Relaxed structures: TiS

In TiS, one Ti atom in 18 was replaced by Mg, Ta or Au. All runs used one cell of 36 atoms, in which the atoms and the lattice relaxed.

Mg substituting for Ti in TiS (P63/mmc), 1 in 18, relaxed in r2SCAN:
{"group": "R-3m", "cell": {"a": 9.919, "c": 19.086}, "sites": [["Mg", "3a", 0, 0, 0], ["S", "18h", 0.1048, 0.5524, 0.7486], ["S", "18h", 0.1097, 0.2195, 0.75], ["S", "18h", 0.1109, 0.2218, 0.4189], ["Ti", "3b", 0, 0, 0.5], ["Ti", "6c", 0, 0, 0.1648], ["Ti", "6c", 0, 0, 0.3338], ["Ti", "18f", 0, 0.3487, 0], ["Ti", "18g", 0, 0.3386, 0.5]]}

Mg substituting for Ti in TiS (P63/mmc), 1 in 18, relaxed in PBEsol:
{"group": "R-3m", "cell": {"a": 9.706, "c": 19.129}, "sites": [["Mg", "3a", 0, 0, 0], ["S", "18h", 0.1059, 0.5529, 0.7499], ["S", "18h", 0.1106, 0.2212, 0.75], ["S", "18h", 0.1109, 0.2218, 0.4176], ["Ti", "3b", 0, 0, 0.5], ["Ti", "6c", 0, 0, 0.1657], ["Ti", "6c", 0, 0, 0.3333], ["Ti", "18f", 0, 0.3415, 0], ["Ti", "18g", 0, 0.3352, 0.5]]}

Mg substituting for Ti in TiS (P63/mmc), 1 in 18, relaxed in r2SCAN+SOC:
{"group": "R-3m", "cell": {"a": 9.917, "c": 19.09}, "sites": [["Mg", "3a", 0, 0, 0], ["S", "18h", 0.1047, 0.5524, 0.7485], ["S", "18h", 0.1097, 0.2194, 0.75], ["S", "18h", 0.1109, 0.2218, 0.419], ["Ti", "3b", 0, 0, 0.5], ["Ti", "6c", 0, 0, 0.1648], ["Ti", "6c", 0, 0, 0.3338], ["Ti", "18f", 0, 0.3488, 0], ["Ti", "18g", 0, 0.3386, 0.5]]}

Ta substituting for Ti in TiS (P63/mmc), 1 in 18, relaxed in r2SCAN:
{"group": "R-3m", "cell": {"a": 9.788, "c": 19.32}, "sites": [["S", "18h", 0.1101, 0.5551, 0.7514], ["S", "18h", 0.1108, 0.5554, 0.4165], ["S", "18h", 0.1109, 0.5554, 0.0829], ["Ta", "3a", 0, 0, 0], ["Ti", "3b", 0, 0, 0.5], ["Ti", "6c", 0, 0, 0.1674], ["Ti", "6c", 0, 0, 0.3334], ["Ti", "18f", 0, 0.3293, 0], ["Ti", "18g", 0, 0.3326, 0.5]]}

Ta substituting for Ti in TiS (P63/mmc), 1 in 18, relaxed in PBEsol:
{"group": "R-3m", "cell": {"a": 9.614, "c": 19.284}, "sites": [["S", "18h", 0.1093, 0.5547, 0.7511], ["S", "18h", 0.1109, 0.5555, 0.0831], ["S", "18h", 0.1111, 0.5555, 0.4166], ["Ta", "3a", 0, 0, 0], ["Ti", "3b", 0, 0, 0.5], ["Ti", "6c", 0, 0, 0.1672], ["Ti", "6c", 0, 0, 0.3334], ["Ti", "18f", 0, 0.3312, 0], ["Ti", "18g", 0, 0.333, 0.5]]}

Ta substituting for Ti in TiS (P63/mmc), 1 in 18, relaxed in r2SCAN+SOC:
{"group": "R-3m", "cell": {"a": 9.786, "c": 19.323}, "sites": [["S", "18h", 0.1101, 0.5551, 0.7514], ["S", "18h", 0.1108, 0.5554, 0.4165], ["S", "18h", 0.1109, 0.5555, 0.0828], ["Ta", "3a", 0, 0, 0], ["Ti", "3b", 0, 0, 0.5], ["Ti", "6c", 0, 0, 0.1674], ["Ti", "6c", 0, 0, 0.3334], ["Ti", "18f", 0, 0.3293, 0], ["Ti", "18g", 0, 0.3324, 0.5]]}

Au substituting for Ti in TiS (P63/mmc), 1 in 18, relaxed in r2SCAN:
{"group": "R-3m", "cell": {"a": 9.963, "c": 19.079}, "sites": [["Au", "3a", 0, 0, 0], ["S", "18h", 0.0977, 0.5489, 0.7519], ["S", "18h", 0.1093, 0.2187, 0.75], ["S", "18h", 0.1107, 0.2213, 0.4185], ["Ti", "3b", 0, 0, 0.5], ["Ti", "6c", 0, 0, 0.1624], ["Ti", "6c", 0, 0, 0.3343], ["Ti", "18f", 0, 0.3491, 0], ["Ti", "18g", 0, 0.3363, 0.5]]}

Au substituting for Ti in TiS (P63/mmc), 1 in 18, relaxed in PBEsol:
{"group": "R-3m", "cell": {"a": 9.738, "c": 19.144}, "sites": [["Au", "3a", 0, 0, 0], ["S", "18h", 0.1, 0.55, 0.7532], ["S", "18h", 0.1103, 0.2206, 0.7495], ["S", "18h", 0.111, 0.2221, 0.4173], ["Ti", "3b", 0, 0, 0.5], ["Ti", "6c", 0, 0, 0.1648], ["Ti", "6c", 0, 0, 0.3338], ["Ti", "18f", 0, 0.3405, 0], ["Ti", "18g", 0, 0.334, 0.5]]}

Au substituting for Ti in TiS (P63/mmc), 1 in 18, relaxed in r2SCAN+SOC:
{"group": "R-3m", "cell": {"a": 9.958, "c": 19.081}, "sites": [["Au", "3a", 0, 0, 0], ["S", "18h", 0.0978, 0.5489, 0.7517], ["S", "18h", 0.1093, 0.2186, 0.75], ["S", "18h", 0.1106, 0.2213, 0.4185], ["Ti", "3b", 0, 0, 0.5], ["Ti", "6c", 0, 0, 0.1623], ["Ti", "6c", 0, 0, 0.3342], ["Ti", "18f", 0, 0.3491, 0], ["Ti", "18g", 0, 0.3361, 0.5]]}
